Relaxed structures: Ir2PtNiSi4

In Ir2PtNiSi4, a fraction x of the Pt atoms was replaced by Pd. Every composition used one cell of 16 atoms with 2 of these sites, and the atoms and the lattice relaxed.

Ir2PdNiSi4 (Pm), relaxed in PBE (VASP):
{"group": "Pm", "cell": {"a": 5.456, "b": 3.417, "c": 6.066, "beta": 90.41}, "sites": [["Ir", "1b", 0.4947, 0.5, 0.6909], ["Ir", "1b", 0.9971, 0.5, 0.8041], ["Ni", "1a", 0.5013, 0, 0.2994], ["Pd", "1a", 0.0018, 0, 0.2003], ["Si", "1a", 0.1856, 0, 0.5757], ["Si", "1a", 0.6752, 0, 0.926], ["Si", "1b", 0.3323, 0.5, 0.0756], ["Si", "1b", 0.812, 0.5, 0.4278]]}
